Relaxed structures: HfSi

A uniaxial stress strained HfSi along [100]. Positive strain is tensile. The atoms and the rest of the lattice relaxed, so that the only stress is the imposed one.

HfSi (Pnma), relaxed in rev-vdW-DF2 (CP2K):
{"group": "Pnma", "cell": {"a": 6.886, "b": 3.777, "c": 5.236}, "sites": [["Hf", "4c", 0.1753, 0.25, 0.1264], ["Si", "4c", 0.0445, 0.25, 0.6422]]}

HfSi (Pnma), -2% uniaxial strain along [100], relaxed in r2SCAN (VASP):
{"group": "Pnma", "cell": {"a": 6.725, "b": 3.803, "c": 5.238}, "sites": [["Hf", "4c", 0.1741, 0.25, 0.1265], ["Si", "4c", 0.043, 0.25, 0.6381]]}

HfSi (Pnma), -2% uniaxial strain along [100], relaxed in PBEsol (VASP):
{"group": "Pnma", "cell": {"a": 6.688, "b": 3.792, "c": 5.218}, "sites": [["Hf", "4c", 0.174, 0.25, 0.1269], ["Si", "4c", 0.0433, 0.25, 0.6391]]}

HfSi (Pnma), -2% uniaxial strain along [100], relaxed in rev-vdW-DF2 (CP2K):
{"group": "Pnma", "cell": {"a": 6.749, "b": 3.811, "c": 5.252}, "sites": [["Hf", "4c", 0.174, 0.25, 0.1267], ["Si", "4c", 0.0444, 0.25, 0.6413]]}

HfSi (Pnma), -1% uniaxial strain along [100], relaxed in r2SCAN (VASP):
{"group": "Pnma", "cell": {"a": 6.793, "b": 3.786, "c": 5.229}, "sites": [["Hf", "4c", 0.1749, 0.25, 0.1262], ["Si", "4c", 0.0429, 0.25, 0.6385]]}

HfSi (Pnma), -1% uniaxial strain along [100], relaxed in PBEsol (VASP):
{"group": "Pnma", "cell": {"a": 6.757, "b": 3.776, "c": 5.21}, "sites": [["Hf", "4c", 0.1748, 0.25, 0.1265], ["Si", "4c", 0.0432, 0.25, 0.6395]]}

HfSi (Pnma), -1% uniaxial strain along [100], relaxed in rev-vdW-DF2 (CP2K):
{"group": "Pnma", "cell": {"a": 6.817, "b": 3.794, "c": 5.243}, "sites": [["Hf", "4c", 0.1748, 0.25, 0.1266], ["Si", "4c", 0.0444, 0.25, 0.6418]]}

HfSi (Pnma), +1% uniaxial strain along [100], relaxed in r2SCAN (VASP):
{"group": "Pnma", "cell": {"a": 6.93, "b": 3.755, "c": 5.213}, "sites": [["Hf", "4c", 0.1761, 0.25, 0.1255], ["Si", "4c", 0.0429, 0.25, 0.6394]]}

HfSi (Pnma), +1% uniaxial strain along [100], relaxed in PBEsol (VASP):
{"group": "Pnma", "cell": {"a": 6.893, "b": 3.743, "c": 5.193}, "sites": [["Hf", "4c", 0.1762, 0.25, 0.1259], ["Si", "4c", 0.0431, 0.25, 0.6405]]}

HfSi (Pnma), +1% uniaxial strain along [100], relaxed in rev-vdW-DF2 (CP2K):
{"group": "Pnma", "cell": {"a": 6.955, "b": 3.76, "c": 5.229}, "sites": [["Hf", "4c", 0.1759, 0.25, 0.1257], ["Si", "4c", 0.0445, 0.25, 0.6426]]}

HfSi (Pnma), +2% uniaxial strain along [100], relaxed in r2SCAN (VASP):
{"group": "Pnma", "cell": {"a": 6.999, "b": 3.74, "c": 5.205}, "sites": [["Hf", "4c", 0.1767, 0.25, 0.1252], ["Si", "4c", 0.043, 0.25, 0.6399]]}

HfSi (Pnma), +2% uniaxial strain along [100], relaxed in PBEsol (VASP):
{"group": "Pnma", "cell": {"a": 6.961, "b": 3.728, "c": 5.185}, "sites": [["Hf", "4c", 0.1768, 0.25, 0.1256], ["Si", "4c", 0.0431, 0.25, 0.641]]}

HfSi (Pnma), +2% uniaxial strain along [100], relaxed in rev-vdW-DF2 (CP2K):
{"group": "Pnma", "cell": {"a": 7.024, "b": 3.745, "c": 5.222}, "sites": [["Hf", "4c", 0.1763, 0.25, 0.1255], ["Si", "4c", 0.0446, 0.25, 0.643]]}

HfSi (Pnma), +2% uniaxial strain along [100], other dimensions held, relaxed in r2SCAN (VASP):
{"group": "Pnma", "cell": {"a": 6.999, "b": 3.77, "c": 5.221}, "sites": [["Hf", "4c", 0.1768, 0.25, 0.1258], ["Si", "4c", 0.0429, 0.25, 0.64]]}

HfSi (Pnma), +2% uniaxial strain along [100], other dimensions held, relaxed in PBEsol (VASP):
{"group": "Pnma", "cell": {"a": 6.961, "b": 3.759, "c": 5.201}, "sites": [["Hf", "4c", 0.1769, 0.25, 0.1262], ["Si", "4c", 0.043, 0.25, 0.641]]}

HfSi (Pnma), +2% uniaxial strain along [100], other dimensions held, relaxed in rev-vdW-DF2 (CP2K):
{"group": "Pnma", "cell": {"a": 7.024, "b": 3.777, "c": 5.236}, "sites": [["Hf", "4c", 0.1766, 0.25, 0.1262], ["Si", "4c", 0.0445, 0.25, 0.6433]]}
